Relaxed structures: TaAsO5

One point defect at a time was put into TaAsO5: O vacancy (site 1 of 4); O vacancy (site 4 of 4); As-on-Ta antisite. The perfect cell has 28 atoms. Its lattice was held, and the atoms relaxed.

TaAsO5 (Pnma), relaxed in PBE (VASP):
{"group": "Pnma", "cell": {"a": 11.798, "b": 5.569, "c": 6.952}, "sites": [["As", "4c", 0.1538, 0.75, 0.472], ["O", "4a", 0, 0, 0], ["O", "4c", 0.0857, 0.75, 0.6885], ["O", "4c", 0.2041, 0.25, 0.0175], ["O", "8d", 0.123, 0.0029, 0.3472], ["Ta", "4c", 0.0589, 0.25, 0.1604]]}

A neutral O vacancy (site 1 of 4) in TaAsO5 (Pnma), 28-atom cell, relaxed in PBE (VASP):
27
Lattice="0 5.5687 0 0 0 6.9516 11.798 0 0" pbc="T T T"
As 7.763 4.177 0.283
O 5.037 1.392 1.121
O 7.575 0.033 1.165
O 7.575 2.752 1.165
Ta 0.452 1.392 1.258
O 10.594 1.392 2.146
O 1.413 0.024 2.363
Ta 6.481 1.392 2.357
O 1.413 2.76 2.363
As 1.867 4.177 3.238
O 3.531 4.177 3.434
O 5.876 2.802 3.46
O 5.876 5.551 3.46
O 8.21 1.392 3.597
As 9.864 1.392 3.759
O 10.472 2.79 4.499
O 10.472 5.563 4.499
O 1.061 4.177 4.741
Ta 5.186 4.177 4.691
O 4.394 0.016 5.808
O 4.394 2.768 5.808
O 6.881 4.177 5.76
Ta 11.144 4.177 5.818
O 9.446 4.177 6.733
As 3.798 1.392 6.757
O 0.095 0.02 6.935
O 0.095 2.764 6.935

A neutral O vacancy (site 4 of 4) in TaAsO5 (Pnma), 28-atom cell, relaxed in PBE (VASP):
27
Lattice="0 5.5687 0 0 0 6.9516 11.798 0 0" pbc="T T T"
As 7.597 4.046 0.178
O 7.442 2.499 0.85
Ta 0.836 1.392 1.069
O 7.185 5.31 1.219
O 4.898 1.39 1.274
O 10.869 1.381 2.069
O 1.519 2.808 2.213
O 1.564 5.55 2.201
Ta 6.599 1.349 2.356
O 8.376 1.331 3.275
O 6.018 2.894 3.288
As 1.673 4.178 3.345
O 5.818 0.113 3.586
As 10.064 1.374 3.577
O 3.47 4.13 3.588
O 10.415 2.815 4.434
O 10.477 5.505 4.412
Ta 5.145 4.13 4.507
O 6.948 4.173 5.577
O 4.661 2.533 5.671
Ta 10.925 4.175 5.921
O 4.422 5.301 6.024
As 4.153 1.274 6.692
O 0.035 2.779 6.781
O 0.064 5.543 6.786
O 2.463 1.442 6.879
O 9.33 4.235 6.915

A neutral As-on-Ta antisite in TaAsO5 (Pnma), 28-atom cell, relaxed in PBE (VASP):
28
Lattice="0 5.5687 0 0 0 6.9516 11.798 0 0" pbc="T T T"
O 0.084 2.684 0.016
O 0.017 5.556 0.109
O 2.295 1.059 0.175
As 7.712 4.207 0.214
O 7.373 0.11 0.991
As 0.674 1.357 1.114
O 7.375 2.882 1.22
O 4.906 1.45 1.299
O 10.844 1.586 2.079
O 1.691 2.755 2.161
Ta 6.615 1.399 2.395
O 1.218 0.161 2.577
As 1.758 4.173 3.16
O 8.406 1.333 3.307
O 3.44 4.28 3.525
O 5.939 5.513 3.461
O 5.84 2.721 3.577
As 10.096 1.378 3.664
O 10.498 5.528 4.51
O 10.347 2.774 4.6
Ta 5.125 4.187 4.606
O 1.004 4.024 4.702
O 6.787 4.089 5.729
O 4.441 0.101 5.837
O 4.17 2.887 5.939
Ta 11.184 4.133 5.904
As 3.978 1.43 6.806
O 9.383 4.177 6.768
